Relaxed structures: Cu2InGaO4

One point defect at a time was put into Cu2InGaO4: Cu vacancy; In vacancy; Li interstitial. The perfect cell has 32 atoms. Its lattice was held, and the atoms relaxed.

Cu2InGaO4 (P-3m1), relaxed in PBE (Quantum ESPRESSO):
{"group": "P-3m1", "cell": {"a": 3.177, "c": 11.651}, "sites": [["Cu", "2d", "1/3", "2/3", 0.7579], ["Ga", "1a", 0, 0, 0], ["In", "1b", 0, 0, 0.5], ["O", "2d", "1/3", "2/3", 0.5984], ["O", "2d", "1/3", "2/3", 0.9174]]}

A neutral Cu vacancy in Cu2InGaO4 (P-3m1), 32-atom cell, spin-polarized, relaxed in PBE (Quantum ESPRESSO):
{"group": "P3m1", "cell": {"a": 6.353, "c": 11.651}, "sites": [["Cu", "1b", "1/3", "2/3", 0.242], ["Cu", "3d", 0.3491, 0.1745, 0.2422], ["Cu", "3d", 0.5012, 0.0024, 0.7578], ["Ga", "1c", "2/3", "1/3", 0.0011], ["Ga", "3d", 0.1631, 0.3262, 0.9969], ["In", "1c", "2/3", "1/3", 0.5008], ["In", "3d", 0.1645, 0.329, 0.5019], ["O", "1a", 0, 0, 0.5936], ["O", "1a", 0, 0, 0.9239], ["O", "1b", "1/3", "2/3", 0.082], ["O", "1b", "1/3", "2/3", 0.4024], ["O", "3d", 0.3385, 0.1692, 0.3997], ["O", "3d", 0.3415, 0.1708, 0.0845], ["O", "3d", 0.5004, 0.0007, 0.5997], ["O", "3d", 0.5005, 0.001, 0.916]]}

A neutral In vacancy in Cu2InGaO4 (P-3m1), 32-atom cell, spin-polarized, relaxed in PBE (Quantum ESPRESSO):
{"group": "P-3m1", "cell": {"a": 6.353, "c": 11.651}, "sites": [["Cu", "2d", "1/3", "2/3", 0.7577], ["Cu", "6i", 0.1867, 0.3734, 0.2434], ["Ga", "1a", 0, 0, 0], ["Ga", "3e", 0, 0.5, 0], ["In", "3f", 0, 0.5, 0.5], ["O", "2d", "1/3", "2/3", 0.6014], ["O", "2d", "1/3", "2/3", 0.9172], ["O", "6i", 0.1673, 0.3346, 0.083], ["O", "6i", 0.1765, 0.3529, 0.3956]]}

A neutral Li interstitial in Cu2InGaO4 (P-3m1), 32-atom cell, relaxed in PBE (Quantum ESPRESSO):
{"group": "P3m1", "cell": {"a": 6.353, "c": 11.651}, "sites": [["Cu", "1a", 0, 0, 0.7564], ["Cu", "1b", "1/3", "2/3", 0.24], ["Cu", "3d", 0.0006, 0.5003, 0.7575], ["Cu", "3d", 0.386, 0.193, 0.2469], ["Ga", "1c", "2/3", "1/3", 0.0008], ["Ga", "3d", 0.1707, 0.3414, 0.9927], ["In", "1c", "2/3", "1/3", 0.5104], ["In", "3d", 0.1669, 0.3338, 0.4988], ["Li", "1a", 0, 0, 0.1502], ["O", "1a", 0, 0, 0.5973], ["O", "1a", 0, 0, 0.917], ["O", "1b", "1/3", "2/3", 0.0799], ["O", "1b", "1/3", "2/3", 0.3991], ["O", "3d", 0.0061, 0.5031, 0.5998], ["O", "3d", 0.3286, 0.1643, 0.0867], ["O", "3d", 0.3413, 0.1707, 0.4043], ["O", "3d", 0.5025, 0.005, 0.9169]]}
